Relaxed structures from a DFT study of interstitial Cl in ZrO2 (Pca21)

They can include metastable forms and reference structures, such as a clean host or a free molecule. Learned potentials proposed many of the starting structures, and made any amorphous part.

A periodic cell (ClO64Zr32, charge -1), relaxed in r2SCAN:
97
Lattice="10.5722 0 0 5.2861 -10.1442 0 5.2861 0 -10.1948" pbc="T T T"
Zr 10.762 -8.954 -10.189
Zr 8.12 -1.185 -10.134
Cl 13.864 -8.251 -9.311
O 9.764 -0.313 -9.166
O 11.993 -5.329 -9.026
O 17.266 -5.276 -8.956
O 14.608 -5.056 -8.983
O 9.343 -4.871 -8.968
O 20.004 -9.971 -8.935
O 12.176 -0.144 -8.921
O 6.75 -0.227 -8.823
O 11.316 -2.945 -8.451
O 8.61 -7.223 -8.373
O 5.968 -2.925 -8.382
O 13.958 -2.26 -8.409
O 11.221 -7.953 -8.328
O 16.495 -7.971 -8.318
O 8.63 -2.257 -8.325
Zr 18.381 -8.943 -7.66
Zr 10.394 -6.201 -7.699
Zr 13.073 -3.982 -7.711
Zr 7.748 -3.92 -7.691
Zr 5.14 -1.199 -7.659
Zr 10.511 -1.292 -7.633
Zr 15.658 -6.284 -7.546
Zr 12.827 -8.814 -7.252
O 13.642 -6.883 -7.196
O 14.412 -9.93 -6.467
O 9.123 -9.961 -6.387
O 6.506 -5.263 -6.403
O 11.763 -5.212 -6.419
O 9.147 -4.873 -6.415
O 14.512 -4.695 -6.356
O 11.804 -0.193 -6.391
O 6.409 -0.152 -6.276
O 9.9 -7.243 -5.865
O 12.461 -2.847 -5.937
O 7.265 -7.981 -5.835
O 7.216 -2.875 -5.831
O 9.845 -2.177 -5.785
O 4.597 -2.143 -5.811
O 15.358 -7.141 -5.544
O 12.459 -8.067 -5.368
Zr 8.091 -6.252 -5.154
Zr 13.455 -6.252 -5.159
Zr 13.37 -1.218 -5.15
Zr 16.038 -8.985 -5.132
Zr 5.443 -3.873 -5.107
Zr 10.744 -3.882 -5.118
Zr 8.076 -1.175 -5.117
Zr 10.601 -8.938 -4.978
O 14.623 -9.954 -3.869
O 6.73 -5.275 -3.863
O 12.019 -5.257 -3.878
O 9.337 -4.868 -3.886
O 9.292 -10.008 -3.821
O 14.665 -4.916 -3.824
O 6.674 -0.234 -3.795
O 11.978 -0.229 -3.837
O 8.674 -7.303 -3.406
O 3.348 -2.24 -3.356
O 5.968 -8.039 -3.337
O 5.998 -2.878 -3.298
O 11.284 -2.89 -3.284
O 8.65 -2.143 -3.284
O 13.905 -7.247 -3.19
O 11.2 -8.041 -3.122
Zr 7.745 -8.96 -2.598
Zr 13.044 -8.977 -2.587
Zr 5.146 -6.346 -2.575
Zr 10.435 -6.235 -2.623
Zr 13.085 -3.904 -2.564
Zr 7.75 -3.833 -2.646
Zr 5.098 -1.193 -2.558
Zr 10.432 -1.172 -2.562
O 6.486 -5.158 -1.379
O 9.174 -4.782 -1.375
O 9.135 -9.957 -1.323
O 14.458 -9.941 -1.297
O 11.802 -5.25 -1.317
O 3.861 -4.931 -1.302
O 6.517 -0.238 -1.275
O 1.246 -0.144 -1.241
O 7.034 -7.705 -1.085
O 9.905 -7.159 -0.884
O 4.522 -2.282 -0.859
O 7.241 -2.88 -0.752
O 12.533 -7.988 -0.7
O 4.569 -7.267 -0.681
O 1.95 -2.896 -0.713
O 9.914 -2.173 -0.737
Zr 8.051 -6.111 -0.271
Zr 5.425 -3.879 -0.08
Zr 10.788 -8.976 -0.041
Zr 13.362 -6.257 -0.039
Zr 10.755 -3.901 -0.021
Zr 8.126 -1.192 -0.024

A periodic cell (ClO64Zr32, charge +1), relaxed in r2SCAN:
97
Lattice="10.5722 0 0 5.2861 -10.1442 0 5.2861 0 -10.1948" pbc="T T T"
Zr 10.76 -3.917 -10.155
Zr 18.61 -6.26 -10.144
Cl 10.982 -7.39 -9.238
O 19.943 -9.926 -9.012
O 6.699 -0.051 -8.992
O 14.67 -9.969 -8.932
O 17.26 -5.247 -8.901
O 12.081 -5.119 -8.869
O 14.665 -4.898 -8.903
O 9.305 -4.799 -8.863
O 12.006 -0.184 -8.948
O 16.555 -7.955 -8.386
O 13.907 -7.297 -8.406
O 11.277 -2.859 -8.356
O 5.987 -2.833 -8.394
O 13.922 -2.153 -8.389
O 8.609 -2.121 -8.302
O 8.557 -7.165 -8.216
Zr 18.328 -8.939 -7.674
Zr 7.704 -3.833 -7.653
Zr 5.122 -1.135 -7.685
Zr 13.182 -9.012 -7.603
O 11.449 -7.75 -7.599
Zr 15.693 -6.255 -7.643
Zr 13.096 -3.846 -7.614
Zr 10.452 -1.184 -7.649
Zr 10.254 -6.012 -7.383
O 14.487 -9.973 -6.379
O 9.192 -9.905 -6.422
O 6.475 -5.244 -6.355
O 6.549 -0.201 -6.419
O 11.831 -0.172 -6.411
O 11.783 -5.201 -6.279
O 14.422 -4.893 -6.346
O 9.076 -4.774 -6.266
O 4.571 -2.182 -5.878
O 7.225 -7.966 -5.803
O 15.147 -7.272 -5.838
O 7.185 -2.874 -5.814
O 12.502 -2.85 -5.792
O 9.897 -2.153 -5.76
O 12.628 -8.076 -5.575
O 9.848 -7.156 -5.641
Zr 16.033 -8.97 -5.117
Zr 10.76 -8.941 -5.129
Zr 13.384 -6.264 -5.053
Zr 5.423 -3.871 -5.096
Zr 8.075 -1.191 -5.127
Zr 13.403 -1.165 -5.134
Zr 8.033 -6.268 -5.037
Zr 10.746 -3.843 -5.008
O 9.369 -9.969 -3.867
O 14.605 -9.964 -3.871
O 6.678 -0.227 -3.851
O 11.97 -0.229 -3.888
O 6.68 -5.274 -3.788
O 12.014 -5.282 -3.763
O 9.343 -4.883 -3.772
O 14.645 -4.897 -3.798
O 5.986 -8.004 -3.29
O 5.99 -2.91 -3.263
O 3.357 -2.212 -3.288
O 8.63 -2.241 -3.312
O 11.243 -7.995 -3.222
O 8.607 -7.246 -3.231
O 13.939 -7.249 -3.219
O 11.307 -2.953 -3.197
Zr 10.373 -1.26 -2.682
Zr 7.811 -9.001 -2.618
Zr 13.016 -8.961 -2.62
Zr 5.143 -6.284 -2.566
Zr 5.128 -1.198 -2.571
Zr 10.405 -6.26 -2.542
Zr 7.755 -3.92 -2.538
Zr 13.104 -3.92 -2.496
O 14.409 -10.053 -1.401
O 1.317 -0.42 -1.412
O 9.188 -9.994 -1.296
O 6.519 -0.201 -1.299
O 6.506 -5.328 -1.224
O 11.79 -5.292 -1.237
O 3.884 -4.98 -1.221
O 9.139 -4.892 -1.247
O 7.273 -8.102 -0.858
O 4.613 -7.399 -0.78
O 12.554 -7.978 -0.705
O 9.87 -7.261 -0.711
O 7.216 -2.904 -0.737
O 4.589 -2.228 -0.718
O 9.885 -2.167 -0.732
O 1.995 -2.964 -0.643
Zr 5.44 -9.337 -0.323
Zr 10.747 -8.973 -0.034
Zr 8.097 -6.303 -0.011
Zr 10.721 -3.893 -0.011
Zr 2.86 -1.226 -0.01
Zr 8.055 -1.215 -0.033

A periodic cell (ClO64Zr32, charge +3), relaxed in r2SCAN:
97
Lattice="10.5722 0 0 5.2861 -10.1442 0 5.2861 0 -10.1948" pbc="T T T"
Zr 8.079 -1.241 -10.154
Zr 13.358 -1.206 -10.192
Zr 10.59 -9.001 -10.116
Cl 13.652 -8.528 -9.821
O 19.878 -9.98 -8.877
O 12.032 -5.235 -8.938
O 17.339 -5.245 -8.932
O 9.389 -4.896 -8.925
O 14.668 -4.902 -8.923
O 12.008 -0.146 -8.922
O 14.683 -9.96 -8.821
O 6.62 -0.328 -8.839
O 13.771 -7.391 -8.611
O 16.563 -7.918 -8.414
O 8.653 -7.294 -8.417
O 11.281 -2.873 -8.386
O 8.642 -2.203 -8.381
O 13.901 -2.22 -8.373
O 11.259 -8.025 -8.338
O 5.997 -2.945 -8.321
Zr 10.411 -6.288 -7.657
Zr 18.34 -8.958 -7.611
Zr 15.803 -6.214 -7.642
Zr 7.807 -3.895 -7.629
Zr 13.034 -3.882 -7.614
Zr 5.066 -1.259 -7.643
Zr 10.43 -1.22 -7.6
Zr 12.876 -9.159 -7.432
O 6.518 -5.283 -6.385
O 11.797 -5.295 -6.381
O 9.159 -4.926 -6.377
O 14.445 -4.924 -6.401
O 11.749 -0.177 -6.353
O 9.106 -9.986 -6.335
O 14.376 -10.026 -6.293
O 6.43 -0.248 -6.291
O 15.068 -7.338 -5.994
O 7.174 -7.95 -5.815
O 12.445 -7.983 -5.801
O 9.832 -7.299 -5.848
O 7.232 -2.927 -5.783
O 12.479 -2.896 -5.834
O 4.538 -2.233 -5.821
O 9.848 -2.235 -5.825
Zr 15.976 -8.961 -5.101
Zr 8.102 -6.276 -5.091
Zr 13.379 -6.263 -5.121
Zr 5.436 -3.904 -5.124
Zr 10.725 -3.919 -5.101
Zr 13.356 -1.221 -5.094
Zr 10.672 -8.956 -5.037
Zr 8.091 -1.245 -5.022
O 6.681 -5.268 -3.852
O 14.622 -4.89 -3.853
O 9.33 -9.971 -3.785
O 14.663 -9.964 -3.777
O 12.001 -5.269 -3.843
O 9.33 -4.889 -3.839
O 6.707 -0.192 -3.797
O 11.983 -0.212 -3.822
O 6.033 -7.944 -3.277
O 8.669 -7.277 -3.279
O 13.974 -7.285 -3.343
O 5.997 -2.861 -3.305
O 11.286 -2.882 -3.272
O 3.362 -2.184 -3.266
O 11.293 -7.959 -3.249
O 8.668 -2.161 -3.218
Zr 7.764 -8.999 -2.678
Zr 13.086 -8.977 -2.587
Zr 5.126 -6.247 -2.586
Zr 10.461 -6.233 -2.567
Zr 7.748 -3.856 -2.644
Zr 13.063 -3.901 -2.595
Zr 5.128 -1.204 -2.54
Zr 10.449 -1.177 -2.496
O 6.566 -5.233 -1.326
O 11.873 -5.222 -1.289
O 3.919 -4.86 -1.293
O 9.257 -4.651 -1.345
O 6.507 -0.183 -1.271
O 14.402 -9.953 -1.24
O 9.094 -9.899 -1.235
O 1.218 -0.022 -1.229
O 12.562 -7.932 -0.757
O 1.948 -2.84 -0.765
O 7.346 -7.749 -0.682
O 4.657 -7.261 -0.744
O 9.962 -7.032 -0.726
O 7.233 -2.902 -0.741
O 4.581 -2.151 -0.707
O 9.935 -2.102 -0.629
Zr 8.178 -5.827 -0.125
Zr 10.905 -8.891 -0.04
Zr 13.43 -6.214 -0.017
Zr 5.448 -3.862 -0.011
Zr 10.815 -3.841 -0.005

A periodic cell (ClO64Zr32, atomic moments summing to 0.9 μB), relaxed in r2SCAN:
97
Lattice="10.5722 0 0 5.2861 -10.1442 0 5.2861 0 -10.1948" pbc="T T T"
Zr 10.751 -8.951 -10.177
Zr 8.123 -1.169 -10.148
Cl 13.804 -8.221 -9.328
O 9.725 -0.266 -9.135
O 12.017 -5.34 -9.005
O 14.615 -5.066 -8.978
O 9.35 -4.874 -8.963
O 19.996 -9.966 -8.926
O 17.286 -5.262 -8.948
O 12.157 -0.149 -8.916
O 6.736 -0.241 -8.816
O 16.501 -7.956 -8.359
O 8.62 -7.236 -8.39
O 11.314 -2.955 -8.432
O 5.968 -2.938 -8.364
O 13.955 -2.256 -8.414
O 11.249 -7.953 -8.297
O 8.637 -2.252 -8.342
Zr 18.377 -8.945 -7.664
Zr 10.386 -6.211 -7.693
Zr 13.083 -3.961 -7.706
Zr 7.775 -3.903 -7.677
Zr 5.123 -1.215 -7.659
Zr 15.77 -6.222 -7.612
Zr 10.503 -1.294 -7.645
Zr 12.822 -8.929 -7.265
O 13.848 -7.026 -7.131
O 9.119 -9.964 -6.38
O 14.422 -9.961 -6.438
O 6.53 -5.257 -6.388
O 11.808 -5.27 -6.412
O 9.168 -4.876 -6.409
O 14.514 -4.737 -6.365
O 11.813 -0.223 -6.389
O 6.407 -0.196 -6.263
O 7.21 -7.962 -5.87
O 9.869 -7.255 -5.873
O 12.475 -2.879 -5.919
O 7.225 -2.887 -5.819
O 4.584 -2.164 -5.818
O 9.851 -2.189 -5.786
O 15.284 -7.17 -5.651
O 12.436 -8.052 -5.436
Zr 16.046 -9.06 -5.143
Zr 8.094 -6.26 -5.143
Zr 13.417 -6.217 -5.116
Zr 5.443 -3.877 -5.1
Zr 10.75 -3.89 -5.119
Zr 8.076 -1.203 -5.082
Zr 13.38 -1.231 -5.142
Zr 10.601 -8.934 -4.98
O 14.634 -9.96 -3.855
O 6.724 -5.271 -3.856
O 12.011 -5.245 -3.86
O 9.336 -4.867 -3.882
O 9.293 -10.009 -3.82
O 14.666 -4.925 -3.824
O 6.683 -0.217 -3.789
O 11.974 -0.22 -3.836
O 5.969 -7.986 -3.437
O 8.679 -7.305 -3.411
O 5.996 -2.861 -3.307
O 11.28 -2.883 -3.285
O 3.35 -2.236 -3.343
O 8.65 -2.14 -3.263
O 13.91 -7.246 -3.219
O 11.212 -8.016 -3.148
Zr 13.043 -8.965 -2.578
Zr 7.737 -8.944 -2.608
Zr 5.16 -6.352 -2.551
Zr 10.432 -6.229 -2.614
Zr 7.742 -3.83 -2.644
Zr 5.103 -1.178 -2.554
Zr 13.079 -3.892 -2.549
Zr 10.431 -1.175 -2.542
O 6.477 -5.135 -1.369
O 9.17 -4.763 -1.37
O 9.123 -9.939 -1.323
O 14.454 -9.93 -1.287
O 11.797 -5.241 -1.303
O 3.86 -4.921 -1.298
O 6.507 -0.221 -1.27
O 1.24 -0.12 -1.237
O 6.995 -7.669 -1.134
O 9.885 -7.156 -0.889
O 4.522 -2.263 -0.844
O 12.518 -7.973 -0.715
O 4.557 -7.271 -0.688
O 1.94 -2.878 -0.717
O 7.232 -2.866 -0.748
O 9.912 -2.159 -0.72
Zr 8.042 -6.092 -0.284
Zr 5.42 -3.867 -0.067
Zr 10.767 -8.961 -0.045
Zr 13.365 -6.256 -0.043
Zr 10.754 -3.883 -0.021
Zr 8.112 -1.176 -0.029

A periodic cell (ClO64Zr32, charge +2, atomic moments summing to 0.9 μB), relaxed in r2SCAN:
97
Lattice="10.5722 0 0 5.2861 -10.1442 0 5.2861 0 -10.1948" pbc="T T T"
Zr 13.415 -6.261 -10.188
Zr 18.587 -6.246 -10.186
Zr 10.756 -3.915 -10.16
Cl 10.875 -7.436 -9.244
O 19.932 -9.945 -9.009
O 6.692 -0.07 -8.993
O 14.675 -9.967 -8.924
O 17.266 -5.26 -8.896
O 14.66 -4.896 -8.904
O 9.299 -4.805 -8.869
O 11.998 -0.197 -8.945
O 12.052 -5.165 -8.842
O 16.596 -7.938 -8.39
O 13.905 -7.291 -8.383
O 11.274 -2.879 -8.352
O 5.985 -2.843 -8.391
O 13.92 -2.16 -8.387
O 8.613 -7.204 -8.295
O 8.612 -2.122 -8.303
Zr 18.316 -8.992 -7.667
Zr 7.703 -3.831 -7.653
Zr 5.125 -1.15 -7.673
Zr 13.178 -9.014 -7.604
O 11.371 -7.79 -7.643
Zr 15.696 -6.249 -7.627
Zr 13.096 -3.844 -7.608
Zr 10.445 -1.196 -7.642
Zr 10.306 -5.948 -7.384
O 14.487 -9.967 -6.38
O 9.191 -9.909 -6.419
O 6.486 -5.241 -6.352
O 6.548 -0.196 -6.419
O 11.828 -0.172 -6.406
O 11.8 -5.187 -6.263
O 14.43 -4.889 -6.344
O 9.086 -4.771 -6.273
O 4.575 -2.18 -5.871
O 7.235 -7.956 -5.83
O 15.166 -7.262 -5.818
O 7.188 -2.871 -5.818
O 12.504 -2.844 -5.795
O 9.899 -2.147 -5.754
O 9.852 -7.143 -5.668
O 12.623 -8.048 -5.634
Zr 16.033 -8.966 -5.111
Zr 10.758 -8.928 -5.141
Zr 5.43 -3.869 -5.09
Zr 8.071 -1.186 -5.129
Zr 13.407 -1.167 -5.127
Zr 8.044 -6.267 -5.036
Zr 13.396 -6.26 -5.047
Zr 10.751 -3.827 -4.992
O 14.606 -9.96 -3.874
O 9.361 -9.95 -3.861
O 6.675 -0.215 -3.855
O 11.977 -0.215 -3.888
O 6.685 -5.276 -3.783
O 12.023 -5.273 -3.76
O 9.349 -4.887 -3.774
O 14.654 -4.894 -3.793
O 5.998 -8.01 -3.26
O 11.252 -7.979 -3.254
O 5.997 -2.904 -3.259
O 3.36 -2.203 -3.289
O 8.636 -2.244 -3.314
O 8.606 -7.25 -3.223
O 13.948 -7.254 -3.221
O 11.314 -2.941 -3.195
Zr 10.368 -1.256 -2.69
Zr 7.81 -9.004 -2.617
Zr 13.012 -8.96 -2.622
Zr 5.149 -6.278 -2.568
Zr 5.126 -1.195 -2.577
Zr 10.411 -6.259 -2.547
Zr 7.757 -3.919 -2.541
Zr 13.111 -3.909 -2.502
O 14.392 -10.065 -1.406
O 1.328 -0.415 -1.421
O 9.177 -9.975 -1.287
O 6.508 -0.202 -1.297
O 6.511 -5.341 -1.212
O 11.787 -5.282 -1.242
O 3.891 -4.984 -1.23
O 9.152 -4.878 -1.247
O 7.256 -8.084 -0.762
O 4.577 -7.428 -0.769
O 12.527 -7.969 -0.731
O 9.856 -7.264 -0.714
O 7.222 -2.923 -0.726
O 4.592 -2.227 -0.724
O 9.897 -2.151 -0.726
O 2.001 -2.966 -0.64
Zr 5.419 -9.394 -0.322
Zr 10.743 -8.976 -0.032
Zr 10.727 -3.878 -0.011
Zr 2.866 -1.229 -0.005
Zr 8.048 -1.23 -0.032

A periodic cell (ClO64Zr32, charge -3), relaxed in r2SCAN:
97
Lattice="10.5722 0 0 5.2861 -10.1442 0 5.2861 0 -10.1948" pbc="T T T"
O 19.927 -9.952 -8.993
O 14.616 -9.921 -8.96
O 17.237 -5.269 -8.976
O 12.066 -5.134 -9.03
O 14.634 -4.931 -8.974
O 9.183 -4.536 -8.915
O 11.985 -0.251 -8.926
O 6.661 -0.162 -8.913
O 11.499 -7.738 -8.815
O 8.588 -7.166 -8.493
O 13.989 -2.272 -8.514
O 5.967 -2.888 -8.382
O 11.275 -2.866 -8.39
O 16.537 -8.017 -8.322
O 13.934 -7.267 -8.331
O 8.547 -2.079 -8.334
Zr 10.387 -6.119 -8.044
Zr 13.021 -8.97 -7.676
Zr 18.302 -8.994 -7.694
Zr 15.727 -6.255 -7.723
Zr 7.713 -3.887 -7.654
Zr 13.077 -3.875 -7.736
Zr 10.377 -1.2 -7.682
Zr 5.104 -1.172 -7.613
Cl 9.976 -8.264 -6.779
O 14.039 -0.32 -6.625
O 11.823 -5.317 -6.512
O 14.484 -4.852 -6.459
O 14.37 -9.955 -6.39
O 6.533 -5.281 -6.424
O 9.184 -5.04 -6.415
O 11.629 -0.151 -6.385
O 6.49 -0.24 -6.283
O 15.205 -7.213 -5.86
O 12.495 -2.948 -5.897
O 9.854 -2.251 -5.853
O 7.327 -7.987 -5.785
O 12.582 -7.955 -5.832
O 7.255 -2.912 -5.799
O 4.606 -2.257 -5.8
Zr 13.393 -6.187 -5.234
Zr 10.726 -4.007 -5.203
Zr 5.487 -3.918 -5.16
Zr 15.988 -8.944 -5.144
Zr 13.304 -1.303 -5.086
Zr 8.099 -1.183 -5.1
Zr 8.178 -6.299 -5.024
Zr 11.031 -8.821 -4.698
O 10.195 -6.9 -4.645
O 9.425 -9.946 -3.928
O 6.735 -5.274 -3.892
O 12.041 -5.225 -3.897
O 14.648 -4.878 -3.912
O 12.016 -0.207 -3.859
O 14.722 -9.976 -3.843
O 9.304 -4.718 -3.81
O 6.861 -0.141 -3.708
O 13.891 -7.253 -3.46
O 6.001 -7.976 -3.366
O 11.343 -2.863 -3.407
O 6.008 -2.891 -3.295
O 8.634 -2.177 -3.275
O 3.39 -2.19 -3.249
O 8.467 -7.17 -3.028
O 11.361 -8.073 -2.79
Zr 5.128 -6.276 -2.684
Zr 7.777 -9.006 -2.614
Zr 10.358 -6.259 -2.607
Zr 7.775 -3.901 -2.57
Zr 13.048 -3.904 -2.591
Zr 10.424 -1.245 -2.615
Zr 5.171 -1.195 -2.545
Zr 13.269 -8.811 -2.312
O 6.505 -5.371 -1.365
O 11.791 -5.252 -1.361
O 3.92 -4.875 -1.393
O 14.482 -10.117 -1.285
O 9.175 -9.967 -1.332
O 9.12 -4.945 -1.289
O 1.246 -0.255 -1.312
O 14.977 -7.552 -1.155
O 6.542 -0.229 -1.235
O 7.228 -8.055 -0.853
O 1.938 -2.906 -0.751
O 7.197 -2.926 -0.774
O 9.863 -2.294 -0.825
O 4.563 -2.183 -0.738
O 9.866 -7.257 -0.638
O 12.576 -8.017 -0.507
Zr 5.474 -8.996 -0.09
Zr 5.432 -3.991 -0.076
Zr 10.758 -8.971 -0.038
Zr 8.037 -6.377 -0.03
Zr 13.506 -6.196 -0.011
Zr 10.714 -3.95 -0.038
Zr 2.821 -1.217 -0.021
Zr 8.089 -1.245 -0.031

A periodic cell (ClO64Zr32, charge -3, atomic moments summing to 1.4 μB), relaxed in r2SCAN:
97
Lattice="10.5722 0 0 5.2861 -10.1442 0 5.2861 0 -10.1948" pbc="T T T"
Zr 8.105 -1.166 -10.151
Cl 13.768 -8.268 -9.355
O 9.746 -0.311 -9.189
O 19.977 -9.944 -8.954
O 11.965 -5.281 -9.022
O 17.249 -5.276 -8.96
O 9.319 -4.851 -8.966
O 14.603 -5.014 -8.948
O 12.15 -0.125 -8.936
O 6.697 -0.238 -8.836
O 11.193 -7.904 -8.443
O 8.574 -7.195 -8.352
O 11.31 -2.916 -8.429
O 13.935 -2.236 -8.39
O 16.443 -7.984 -8.307
O 5.962 -2.932 -8.332
O 8.607 -2.247 -8.325
Zr 18.383 -8.938 -7.679
Zr 10.406 -6.189 -7.723
Zr 13.065 -3.99 -7.71
Zr 7.741 -3.927 -7.678
Zr 5.124 -1.194 -7.673
Zr 10.489 -1.267 -7.631
Zr 15.612 -6.282 -7.549
Zr 12.75 -8.826 -7.237
O 13.577 -6.886 -7.17
O 14.435 -9.957 -6.47
O 9.149 -9.968 -6.426
O 6.5 -5.294 -6.416
O 11.762 -5.21 -6.406
O 9.151 -4.865 -6.414
O 11.829 -0.213 -6.413
O 14.506 -4.712 -6.339
O 6.483 -0.304 -6.253
O 7.272 -8.008 -5.851
O 9.939 -7.211 -5.878
O 12.476 -2.871 -5.9
O 7.254 -2.943 -5.782
O 4.603 -2.17 -5.811
O 9.86 -2.189 -5.784
O 15.351 -7.159 -5.57
Zr 16.022 -9.015 -5.172
O 12.628 -8.183 -5.203
Zr 8.108 -6.275 -5.175
Zr 13.396 -1.225 -5.166
Zr 13.468 -6.271 -5.119
Zr 5.46 -3.9 -5.1
Zr 10.745 -3.894 -5.108
Zr 8.09 -1.193 -5.114
Zr 10.668 -8.925 -5.008
O 9.304 -10.039 -3.869
O 14.625 -9.97 -3.872
O 6.739 -5.32 -3.861
O 12.023 -5.262 -3.875
O 9.327 -4.878 -3.88
O 11.972 -0.258 -3.863
O 14.688 -4.933 -3.811
O 6.681 -0.259 -3.777
O 8.694 -7.365 -3.479
O 16.529 -8.061 -3.403
O 3.35 -2.25 -3.357
O 6.004 -2.891 -3.296
O 11.284 -2.906 -3.256
O 8.666 -2.171 -3.261
O 11.204 -8.011 -3.099
O 13.94 -7.216 -3.112
Zr 7.743 -8.979 -2.664
Zr 13.025 -8.953 -2.624
Zr 10.381 -6.219 -2.593
Zr 7.759 -3.888 -2.627
Zr 13.1 -3.925 -2.568
Zr 5.108 -1.186 -2.583
Zr 10.42 -1.184 -2.556
Zr 5.206 -6.387 -2.524
O 9.141 -9.929 -1.355
O 6.451 -5.096 -1.358
O 14.452 -9.912 -1.324
O 11.827 -5.249 -1.316
O 3.869 -4.906 -1.289
O 9.264 -4.614 -1.295
O 6.507 -0.212 -1.278
O 1.272 -0.141 -1.267
O 6.964 -7.668 -1.201
O 9.909 -7.128 -0.85
O 4.514 -2.253 -0.865
O 12.521 -7.986 -0.674
O 1.958 -2.883 -0.708
O 7.231 -2.837 -0.747
O 9.946 -2.089 -0.675
O 4.554 -7.243 -0.647
Zr 8.075 -6.118 -0.315
Zr 13.353 -6.24 -0.05
Zr 5.42 -3.851 -0.057
Zr 10.764 -8.961 -0.047
Zr 5.482 -8.946 -0.022
Zr 10.768 -3.889 -0.007
Zr 8.122 -1.165 -0.035

A periodic cell (ClO64Zr32, charge -2, atomic moments summing to 0.7 μB), relaxed in r2SCAN:
97
Lattice="10.5722 0 0 5.2861 -10.1442 0 5.2861 0 -10.1948" pbc="T T T"
Zr 8.111 -1.172 -10.14
Cl 13.836 -8.231 -9.29
O 9.75 -0.3 -9.177
O 19.99 -9.963 -8.956
O 12.002 -5.3 -9.024
O 17.265 -5.269 -8.961
O 14.603 -5.055 -8.975
O 9.346 -4.866 -8.966
O 12.165 -0.138 -8.925
O 6.721 -0.22 -8.835
O 11.194 -7.902 -8.438
O 8.589 -7.212 -8.371
O 5.964 -2.931 -8.371
O 11.31 -2.932 -8.44
O 13.951 -2.255 -8.412
O 16.486 -7.974 -8.308
O 8.616 -2.252 -8.333
Zr 18.387 -8.941 -7.668
Zr 10.4 -6.208 -7.698
Zr 13.073 -3.973 -7.697
Zr 7.748 -3.923 -7.681
Zr 5.138 -1.193 -7.67
Zr 10.499 -1.265 -7.636
Zr 15.623 -6.299 -7.537
Zr 12.74 -8.824 -7.225
O 13.591 -6.884 -7.158
O 14.444 -9.953 -6.462
O 9.15 -9.974 -6.423
O 6.499 -5.29 -6.413
O 11.761 -5.208 -6.408
O 9.143 -4.878 -6.415
O 14.512 -4.708 -6.351
O 11.826 -0.206 -6.399
O 6.479 -0.313 -6.254
O 9.916 -7.223 -5.863
O 12.475 -2.856 -5.913
O 7.282 -8.003 -5.827
O 7.244 -2.933 -5.798
O 4.592 -2.165 -5.818
O 9.853 -2.197 -5.803
O 15.366 -7.149 -5.55
Zr 16.029 -9.002 -5.152
O 12.606 -8.161 -5.222
Zr 8.098 -6.261 -5.159
Zr 13.39 -1.21 -5.16
Zr 13.457 -6.277 -5.128
Zr 5.453 -3.885 -5.112
Zr 10.745 -3.886 -5.117
Zr 8.094 -1.174 -5.131
Zr 10.692 -8.948 -5.045
O 9.299 -9.993 -3.861
O 14.626 -9.96 -3.868
O 6.733 -5.283 -3.861
O 12.02 -5.264 -3.869
O 9.338 -4.866 -3.884
O 14.67 -4.916 -3.82
O 6.675 -0.261 -3.779
O 11.972 -0.24 -3.85
O 5.959 -8.05 -3.353
O 8.663 -7.281 -3.392
O 3.345 -2.229 -3.35
O 5.986 -2.882 -3.291
O 11.282 -2.895 -3.276
O 8.661 -2.15 -3.275
O 11.194 -8.031 -3.114
O 13.92 -7.219 -3.137
Zr 7.744 -3.827 -2.652
Zr 7.749 -8.962 -2.632
Zr 13.03 -8.963 -2.614
Zr 5.164 -6.357 -2.561
Zr 10.432 -6.238 -2.623
Zr 13.086 -3.904 -2.567
Zr 5.095 -1.171 -2.575
Zr 10.428 -1.172 -2.56
O 6.479 -5.139 -1.371
O 9.164 -4.773 -1.368
O 9.127 -9.941 -1.337
O 14.446 -9.936 -1.316
O 11.798 -5.24 -1.315
O 3.861 -4.909 -1.295
O 6.506 -0.22 -1.273
O 1.253 -0.138 -1.256
O 7.024 -7.684 -1.123
O 9.902 -7.144 -0.872
O 4.52 -2.262 -0.858
O 7.234 -2.862 -0.759
O 12.525 -7.979 -0.694
O 4.562 -7.251 -0.684
O 1.945 -2.888 -0.713
O 9.915 -2.162 -0.725
Zr 8.04 -6.107 -0.265
Zr 5.419 -3.86 -0.07
Zr 10.771 -8.957 -0.043
Zr 5.475 -8.94 -0.014
Zr 13.358 -6.248 -0.042
Zr 10.753 -3.898 -0.013
Zr 8.117 -1.173 -0.034
